Trigonal BaLa2Ir from first principles

BaLa2Ir was modelled from BaLa2Co (R-3m) by replacing Co by Ir.

The geometry is from PBEsol (420 eV cutoff) under symmetry constraints. Values from the machine-learned potential PET-OMat-S and r2SCAN follow a separate relaxation.

Computing times, on virtual CPUs of a shared AMD EPYC server
Method | k-points | One run
PBEsol | 11×11×11 | 62 s on 1 CPU
r2SCAN | 11×11×11 | 54 s on 1 CPU
PET-OMat-S | n/a | under 1 s on 1 CPU
One run is the wall time to compute the 4-atom cell from scratch, at fixed geometry with those k-points, plus any analysis of its bands, orbitals and charges, which differs between methods.

The Fermi velocity is from interpolated bands, which at times puts it 10 to 20% too low. The density of states is a broadened average over interpolated bands, and can be 20% or more from the value at the Fermi level itself.

Formation energy (eV/atom): PBEsol gives −0.377, PET-OMat-S gives −0.450, r2SCAN gives −0.485
Volume per atom (Å³): PBEsol gives 38.46, PET-OMat-S gives 41.13, r2SCAN gives 41.35
Bulk modulus (GPa): PBEsol gives 22, PET-OMat-S gives 19
Density of states at E_F (states/eV per atom): PBEsol gives 0.92, r2SCAN gives 0.88
Shear modulus (GPa): PBEsol gives 10, PET-OMat-S gives 9
Debye temperature from elasticity (K): PBEsol gives 122, PET-OMat-S gives 116
Highest phonon at Γ (cm⁻¹): PBEsol gives 136, PET-OMat-S gives 133
Mean Fermi velocity (10⁵ m/s): PBEsol gives 3.1, r2SCAN gives 3.3

It has no band gap in PBEsol, and the states at the Fermi level are mainly La d and Ba d.

At 0 K, PBEsol finds no imaginary vibration at the zone centre.

Trigonal, R-3m (No. 166, hexagonal axes), with a = 4.211 Å, c = 30.057 Å
Ir 3b (0, 0, 1/2)
Ba 3a (0, 0, 0)
La 6c (0, 0, 0.2157)